Relaxed structures: LiPdGaF6

In LiPdGaF6, every F atom was replaced by H or Cl. Each began in the structure of LiPdGaF6, and the atoms and the lattice relaxed within its symmetry.

LiPdGaH6 (P-31c), unstable to distortion according to a learned potential, relaxed in PBEsol (Quantum ESPRESSO):
{"group": "P-31c", "cell": {"a": 4.614, "c": 8.145}, "sites": [["Ga", "2c", "1/3", "2/3", 0.25], ["H", "12i", 0.0391, 0.3277, 0.382], ["Li", "2d", "1/3", "2/3", 0.75], ["Pd", "2b", 0, 0, 0]]}
